Relaxed structures: Ag2O

In Ag2O, one O atom in 8 was replaced by N, F or Cl. All runs used one cell of 24 atoms, in which the atoms and the lattice relaxed.

Cl substituting for O in Ag2O (Pn-3m), 1 in 8, relaxed in PBE (VASP):
{"group": "I-43m", "cell": {"a": 9.85}, "sites": [["Ag", "8c", 0.1441, 0.1441, 0.8559], ["Ag", "24g", 0.1151, 0.1151, 0.3647], ["Cl", "2a", 0, 0, 0], ["O", "6b", 0, 0, 0.5], ["O", "8c", 0.2313, 0.2313, 0.2313]]}
